Tetragonal NaYPb2O6 from first principles

This crystal was modelled from NaYSn2O6 (P4/mmm; itself made from CaTiO3 by substitution) by replacing Sn by Pb.

The geometry is from PBEsol (VASP, 520 eV cutoff) under symmetry constraints. Values from the machine-learned potential SevenNet-l3i5 follow a separate relaxation.

Computing times, on virtual CPUs of a shared server
Method | k-points | One run
PBEsol (VASP) | 8×8×4 | 4.6 min on 1 CPU
SevenNet-l3i5 | n/a | under 1 s on 1 CPU
One run is the wall time to compute the 10-atom cell from scratch, at fixed geometry with those k-points, plus any analysis of its bands, orbitals and charges, which differs between methods.

A machine-learned potential finds that this structure, once disturbed, distorts and gains at least 264 meV per atom. The density of states is a broadened average over interpolated bands, and can be 20% or more from the value at the Fermi level itself. The orbitals' densities at the program's own Fermi level add up to more than the PBEsol density of states. Two such values in three are over 10% too low, and some by half.

Property | Method and value
Formation energy (eV/atom) | PBEsol gives −1.508, SevenNet-l3i5 gives −1.438
Volume per atom (Å³) | PBEsol gives 14.54, SevenNet-l3i5 gives 14.99
Bulk modulus (GPa) | SevenNet-l3i5 gives 114
Density of states at E_F (states/eV per atom) | PBEsol gives 0.06

It has no band gap in PBEsol, and the states at the Fermi level are mainly O p.

At 0 K, SevenNet-l3i5 finds it unstable, with imaginary vibration at the zone centre (down to 146i cm⁻¹).

The crystal is tetragonal (P4/mmm). Its primitive cell in POSCAR format:
NaYPb2O6
1.0
4.108 0 0
0 4.108 0
0 0 8.6162
O Na Y Pb
6 1 1 2
Direct
0.5 0 0.8127
0 0.5 0.8127
0 0 0
0.5 0 0.1873
0 0.5 0.1873
0 0 0.5
0.5 0.5 0.5
0.5 0.5 0
0 0 0.7498
0 0 0.2502